Relaxed structures: V2GaN

A uniaxial stress strained V2GaN along [0001]. Positive strain is tensile. Indices refer to the conventional cell of the ordered crystal (P63/mmc). The atoms and the rest of the lattice relaxed, so that the only stress is the imposed one.

V2GaN (P63/mmc), relaxed in PBE (VASP):
{"group": "P6_3/mmc", "cell": {"a": 2.924, "c": 12.768}, "sites": [["Ga", "2d", "1/3", "2/3", 0.75], ["N", "2a", 0, 0, 0], ["V", "4f", "1/3", "2/3", 0.0841]]}

V2GaN (P63/mmc), -2% uniaxial strain along [0001], relaxed in PBE (VASP):
{"group": "P6_3/mmc", "cell": {"a": 2.946, "c": 12.513}, "sites": [["Ga", "2d", "1/3", "2/3", 0.75], ["N", "2a", 0, 0, 0], ["V", "4f", "1/3", "2/3", 0.084]]}

V2GaN (P63/mmc), -1% uniaxial strain along [0001], relaxed in PBE (VASP):
{"group": "P6_3/mmc", "cell": {"a": 2.935, "c": 12.64}, "sites": [["Ga", "2d", "1/3", "2/3", 0.75], ["N", "2a", 0, 0, 0], ["V", "4f", "1/3", "2/3", 0.0841]]}

V2GaN (P63/mmc), +1% uniaxial strain along [0001], relaxed in PBE (VASP):
{"group": "P6_3/mmc", "cell": {"a": 2.913, "c": 12.896}, "sites": [["Ga", "2d", "1/3", "2/3", 0.75], ["N", "2a", 0, 0, 0], ["V", "4f", "1/3", "2/3", 0.0842]]}

V2GaN (P63/mmc), +2% uniaxial strain along [0001], relaxed in PBE (VASP):
{"group": "P6_3/mmc", "cell": {"a": 2.901, "c": 13.023}, "sites": [["Ga", "2d", "1/3", "2/3", 0.75], ["N", "2a", 0, 0, 0], ["V", "4f", "1/3", "2/3", 0.0844]]}

V2GaN (P63/mmc), +2% uniaxial strain along [0001], other dimensions held, relaxed in PBE (VASP):
{"group": "P6_3/mmc", "cell": {"a": 2.924, "c": 13.023}, "sites": [["Ga", "2d", "1/3", "2/3", 0.75], ["N", "2a", 0, 0, 0], ["V", "4f", "1/3", "2/3", 0.0836]]}
